Relaxed structures: MgZn5S6

Hydrostatic pressure was applied to MgZn5S6. The atoms and the lattice relaxed at each pressure.

MgZn5S6 (Cm), at 2 GPa, relaxed in PBE:
{"group": "Cm", "cell": {"a": 14.229, "b": 3.839, "c": 9.158, "beta": 105.51}, "sites": [["Mg", "2a", 0.3895, 0, 0.2768], ["S", "2a", 0.097, 0.5, 0.0689], ["S", "2a", 0.1516, 0.5, 0.6816], ["S", "2a", 0.2618, 0, 0.4074], ["S", "2a", 0.317, 0, 0.0052], ["S", "2a", 0.4305, 0.5, 0.7353], ["S", "2a", 0.4923, 0.5, 0.3516], ["Zn", "2a", 0.0563, 0, 0.6136], ["Zn", "2a", 0.1127, 0, 0.2222], ["Zn", "2a", 0.2205, 0.5, 0.9421], ["Zn", "2a", 0.2763, 0.5, 0.5586], ["Zn", "2a", 0.4444, 0, 0.8868]]}

MgZn5S6 (Cm), at 4 GPa, relaxed in PBE:
{"group": "Cm", "cell": {"a": 14.114, "b": 3.806, "c": 9.082, "beta": 105.56}, "sites": [["Mg", "2a", 0.3894, 0, 0.2767], ["S", "2a", 0.0971, 0.5, 0.0689], ["S", "2a", 0.1517, 0.5, 0.6815], ["S", "2a", 0.2619, 0, 0.4074], ["S", "2a", 0.3171, 0, 0.0051], ["S", "2a", 0.4305, 0.5, 0.7353], ["S", "2a", 0.4923, 0.5, 0.3514], ["Zn", "2a", 0.0562, 0, 0.6136], ["Zn", "2a", 0.1127, 0, 0.2221], ["Zn", "2a", 0.2205, 0.5, 0.9423], ["Zn", "2a", 0.2763, 0.5, 0.5587], ["Zn", "2a", 0.4444, 0, 0.887]]}

MgZn5S6 (Cm), at 6 GPa, relaxed in PBE:
{"group": "Cm", "cell": {"a": 14.011, "b": 3.776, "c": 9.015, "beta": 105.61}, "sites": [["Mg", "2a", 0.3892, 0, 0.2765], ["S", "2a", 0.0971, 0.5, 0.0689], ["S", "2a", 0.1517, 0.5, 0.6815], ["S", "2a", 0.2621, 0, 0.4074], ["S", "2a", 0.3172, 0, 0.005], ["S", "2a", 0.4305, 0.5, 0.7354], ["S", "2a", 0.4923, 0.5, 0.3513], ["Zn", "2a", 0.056, 0, 0.6137], ["Zn", "2a", 0.1127, 0, 0.222], ["Zn", "2a", 0.2204, 0.5, 0.9425], ["Zn", "2a", 0.2763, 0.5, 0.5588], ["Zn", "2a", 0.4445, 0, 0.8871]]}

MgZn5S6 (Cm), at 8 GPa, relaxed in PBE:
{"group": "Cm", "cell": {"a": 13.919, "b": 3.749, "c": 8.954, "beta": 105.66}, "sites": [["Mg", "2a", 0.3891, 0, 0.2764], ["S", "2a", 0.0972, 0.5, 0.0689], ["S", "2a", 0.1517, 0.5, 0.6814], ["S", "2a", 0.2622, 0, 0.4075], ["S", "2a", 0.3172, 0, 0.0048], ["S", "2a", 0.4305, 0.5, 0.7354], ["S", "2a", 0.4923, 0.5, 0.3511], ["Zn", "2a", 0.0559, 0, 0.6137], ["Zn", "2a", 0.1128, 0, 0.222], ["Zn", "2a", 0.2204, 0.5, 0.9427], ["Zn", "2a", 0.2762, 0.5, 0.5589], ["Zn", "2a", 0.4445, 0, 0.8872]]}
